Hexagonal Zr3Ru3Si2Ge from first principles

This crystal was modelled from ZrRuSi (P-62m) by replacing 33.3% of the Si by Ge in an ordered pattern.

How was it computed?
Structure relaxed by r2SCAN in our DFT code. Relaxed separately: the hybrid HSE06 (our DFT code), PBEsol (our DFT code) and the machine-learned potential SevenNet-l3i5.

Computing times, on virtual CPUs of a shared AMD EPYC server
Method | k-points | One run
r2SCAN (our DFT code) | 5×5×8 | 46 s on 1 CPU
r2SCAN (VASP) | 5×5×8 | not given
PBEsol (our DFT code) | 5×5×8 | 25 s on 1 CPU
MS1 (VASP) | 5×5×8 | not given
r2SCAN+SOC (our DFT code) | 5×5×8 | 90 s on 1 CPU
HSE06 (our DFT code) | 5×5×8 | 61 s on 4 CPUs
SevenNet-l3i5 | n/a | under 1 s on 1 CPU
One run is the wall time to compute the 9-atom cell from scratch, at fixed geometry with those k-points, plus any analysis of its bands, orbitals and charges, which differs between methods.

A machine-learned potential finds that this structure, once disturbed, distorts and gains at least 12 meV per atom. HSE06 tends to make a metal's bands too wide and its moments too large, so a GGA is often nearer to measurement. The density of states is a broadened average over interpolated bands, and can be 20% or more from the value at the Fermi level itself.

What does the calculation predict?
Property | r2SCAN | HSE06 | PBEsol | SevenNet-l3i5
Formation energy (eV/atom) | −0.908 | −1.008 | −0.896 | −0.883
Volume per atom (Å³) | 16.16 | 15.96 | 15.85 | 16.47
Bulk modulus (GPa) | n/a | n/a | 203 | 183
Density of states within 0.4 eV of E_F (states/eV per atom) | 0.42 | 0.33 | 0.47 | n/a
Shear modulus (GPa) | n/a | n/a | 102 | 48
Debye temperature from elasticity (K) | n/a | n/a | 465 | 326

It has no band gap in r2SCAN, and the states at the Fermi level are mainly Ru d and Zr d. It has none in HSE06 either.

What is known of its stability?
At 0 K, PBEsol finds no imaginary vibration at the zone centre, though SevenNet-l3i5 finds it unstable, with imaginary vibration in a supercell of 72 atoms (down to 30i cm⁻¹).

Where are the atoms?
The crystal is hexagonal, P-62m (No. 189), with a = 6.664 Å, c = 3.781 Å. Its sites are Ge 1a (0, 0, 0); Si 2d (1/3, 2/3, 1/2); Zr 3f (0, 0.5790, 0); Ru 3g (0, 0.2488, 1/2).